Crystal record: Ta2NbSe2Te4 (Cm)

The starting structure is that of TaTe2 (C2/m), with 1/3 of the Te replaced by Se and 1/3 of the Ta replaced by Nb in one ordered arrangement.

Method
Structure relaxed by PBE+D3(BJ) in the program GPAW.

Computing times, on virtual CPUs of a shared server
Method | k-points | One run
PBE+D3(BJ) (GPAW) | 9×9×4 | 2.4 min on 8 CPUs
r2SCAN+rVV10 (VASP) | 9×9×4 | not given
One run is the wall time to compute the 9-atom cell from scratch, at fixed geometry with those k-points, plus any analysis of its bands, orbitals and charges, which differs between methods.

The density of states is a broadened average over interpolated bands, and can be 20% or more from the value at the Fermi level itself. The k-mesh alone can make changes of about 3% in the density of states, so its trend here is hardly resolved.

Structure
data_Ta2NbSe2Te4
_symmetry_space_group_name_H-M 'Cm'
_symmetry_Int_Tables_number 8
_cell_length_a 14.118
_cell_length_b 3.524
_cell_length_c 8.987
_cell_angle_alpha 90
_cell_angle_beta 108.83
_cell_angle_gamma 90
loop_
_atom_site_label
_atom_site_fract_x
_atom_site_fract_y
_atom_site_fract_z
Se1 0.3575 0 0.9949
Se2 0.0036 0 0.3026
Nb1 0.6312 0 0.2874
Te1 0.6552 0 0.0064
Te2 0.2987 0 0.3775
Te3 0.6967 0 0.626
Te4 0.9983 0 0.6829
Ta1 0.9981 0 0.004
Ta2 0.3606 0 0.7183

Properties
Method | Formation energy (eV/atom) | Volume per atom (Å³) | Density of states at E_F (states/eV per atom)
PBE+D3(BJ) | −0.553 | 23.51 | 0.34

It has no band gap in PBE+D3(BJ), and the states at the Fermi level are mainly Ta d, Te p and Nb d. Local-orbital optB88-vdW in the program CP2K disagrees on the volume per atom, giving 26.34 Å³.